Relaxed structures: HfZrMoRh

In HfZrMoRh, one Rh atom in 8 was replaced by Fe, Ni or Ag. All runs used one cell of 32 atoms, in which the atoms and the lattice relaxed.

HfZrMoRh (F-43m), relaxed in HSE06:
{"group": "F-43m", "cell": {"a": 6.546}, "sites": [["Hf", "4a", 0, 0, 0], ["Mo", "4d", 0.25, 0.25, 0.75], ["Rh", "4c", 0.25, 0.25, 0.25], ["Zr", "4b", 0, 0, 0.5]]}

Fe substituting for Rh in HfZrMoRh (F-43m), 1 in 8, spin-polarized, relaxed in r2SCAN:
{"group": "F-43m", "cell": {"a": 13.13}, "sites": [["Fe", "4a", 0, 0, 0], ["Hf", "16e", 0.1248, 0.1248, 0.6248], ["Hf", "16e", 0.1263, 0.1263, 0.1263], ["Mo", "4c", 0.25, 0.25, 0.25], ["Mo", "4d", 0.25, 0.25, 0.75], ["Mo", "24f", 0, 0, 0.2471], ["Rh", "4b", 0, 0, 0.5], ["Rh", "24g", 0, 0.25, 0.25], ["Zr", "16e", 0.1249, 0.1249, 0.3751], ["Zr", "16e", 0.1261, 0.1261, 0.8739]]}

Fe substituting for Rh in HfZrMoRh (F-43m), 1 in 8, spin-polarized, relaxed in PBEsol:
{"group": "F-43m", "cell": {"a": 12.986}, "sites": [["Fe", "4a", 0, 0, 0], ["Hf", "16e", 0.124, 0.124, 0.124], ["Hf", "16e", 0.1252, 0.1252, 0.6252], ["Mo", "4c", 0.25, 0.25, 0.25], ["Mo", "4d", 0.25, 0.25, 0.75], ["Mo", "24f", 0, 0, 0.2494], ["Rh", "4b", 0, 0, 0.5], ["Rh", "24g", 0, 0.25, 0.75], ["Zr", "16e", 0.1237, 0.1237, 0.8763], ["Zr", "16e", 0.1252, 0.1252, 0.3748]]}

Fe substituting for Rh in HfZrMoRh (F-43m), 1 in 8, spin-polarized, relaxed in HSE06:
{"group": "F-43m", "cell": {"a": 13.118}, "sites": [["Fe", "4a", 0, 0, 0], ["Hf", "16e", 0.1247, 0.1247, 0.6247], ["Hf", "16e", 0.127, 0.127, 0.127], ["Mo", "4c", 0.25, 0.25, 0.25], ["Mo", "4d", 0.25, 0.25, 0.75], ["Mo", "24f", 0, 0, 0.2469], ["Rh", "4b", 0, 0, 0.5], ["Rh", "24g", 0, 0.25, 0.25], ["Zr", "16e", 0.1247, 0.1247, 0.3753], ["Zr", "16e", 0.127, 0.127, 0.873]]}

Ni substituting for Rh in HfZrMoRh (F-43m), 1 in 8, relaxed in r2SCAN:
{"group": "F-43m", "cell": {"a": 13.101}, "sites": [["Hf", "16e", 0.1249, 0.1249, 0.1249], ["Hf", "16e", 0.1252, 0.1252, 0.6252], ["Mo", "4c", 0.25, 0.25, 0.25], ["Mo", "4d", 0.25, 0.25, 0.75], ["Mo", "24f", 0, 0, 0.2488], ["Ni", "4a", 0, 0, 0], ["Rh", "4b", 0, 0, 0.5], ["Rh", "24g", 0, 0.25, 0.25], ["Zr", "16e", 0.1247, 0.1247, 0.8753], ["Zr", "16e", 0.1251, 0.1251, 0.3749]]}

Ni substituting for Rh in HfZrMoRh (F-43m), 1 in 8, relaxed in PBEsol:
{"group": "F-43m", "cell": {"a": 12.99}, "sites": [["Hf", "16e", 0.1248, 0.1248, 0.1248], ["Hf", "16e", 0.1252, 0.1252, 0.6252], ["Mo", "4c", 0.25, 0.25, 0.25], ["Mo", "4d", 0.25, 0.25, 0.75], ["Mo", "24f", 0, 0, 0.249], ["Ni", "4a", 0, 0, 0], ["Rh", "4b", 0, 0, 0.5], ["Rh", "24g", 0.0001, 0.25, 0.25], ["Zr", "16e", 0.1246, 0.1246, 0.8754], ["Zr", "16e", 0.1252, 0.1252, 0.3748]]}

Ni substituting for Rh in HfZrMoRh (F-43m), 1 in 8, relaxed in HSE06:
{"group": "F-43m", "cell": {"a": 13.079}, "sites": [["Hf", "16e", 0.1251, 0.1251, 0.6251], ["Hf", "16e", 0.1251, 0.1251, 0.1251], ["Mo", "4c", 0.25, 0.25, 0.25], ["Mo", "4d", 0.25, 0.25, 0.75], ["Mo", "24f", 0, 0, 0.2487], ["Ni", "4a", 0, 0, 0], ["Rh", "4b", 0, 0, 0.5], ["Rh", "24g", 0, 0.25, 0.25], ["Zr", "16e", 0.125, 0.125, 0.875], ["Zr", "16e", 0.1251, 0.1251, 0.3749]]}

Ag substituting for Rh in HfZrMoRh (F-43m), 1 in 8, relaxed in r2SCAN:
{"group": "F-43m", "cell": {"a": 13.152}, "sites": [["Ag", "4a", 0, 0, 0], ["Hf", "16e", 0.1246, 0.1246, 0.6246], ["Hf", "16e", 0.1274, 0.1274, 0.1274], ["Mo", "4c", 0.25, 0.25, 0.25], ["Mo", "4d", 0.25, 0.25, 0.75], ["Mo", "24f", 0, 0, 0.2493], ["Rh", "4b", 0, 0, 0.5], ["Rh", "24g", 0.0001, 0.25, 0.25], ["Zr", "16e", 0.1245, 0.1245, 0.3755], ["Zr", "16e", 0.1273, 0.1273, 0.8727]]}

Ag substituting for Rh in HfZrMoRh (F-43m), 1 in 8, relaxed in PBEsol:
{"group": "F-43m", "cell": {"a": 13.04}, "sites": [["Ag", "4a", 0, 0, 0], ["Hf", "16e", 0.1246, 0.1246, 0.6246], ["Hf", "16e", 0.1272, 0.1272, 0.1272], ["Mo", "4c", 0.25, 0.25, 0.25], ["Mo", "4d", 0.25, 0.25, 0.75], ["Mo", "24f", 0, 0, 0.2494], ["Rh", "4b", 0, 0, 0.5], ["Rh", "24g", 0.0001, 0.25, 0.25], ["Zr", "16e", 0.1245, 0.1245, 0.3755], ["Zr", "16e", 0.1271, 0.1271, 0.8729]]}

Ag substituting for Rh in HfZrMoRh (F-43m), 1 in 8, relaxed in HSE06:
{"group": "F-43m", "cell": {"a": 13.131}, "sites": [["Ag", "4a", 0, 0, 0], ["Hf", "16e", 0.1245, 0.1245, 0.6245], ["Hf", "16e", 0.1276, 0.1276, 0.1276], ["Mo", "4c", 0.25, 0.25, 0.25], ["Mo", "4d", 0.25, 0.25, 0.75], ["Mo", "24f", 0, 0, 0.2493], ["Rh", "4b", 0, 0, 0.5], ["Rh", "24g", 0.0001, 0.25, 0.25], ["Zr", "16e", 0.1244, 0.1244, 0.3756], ["Zr", "16e", 0.1275, 0.1275, 0.8725]]}
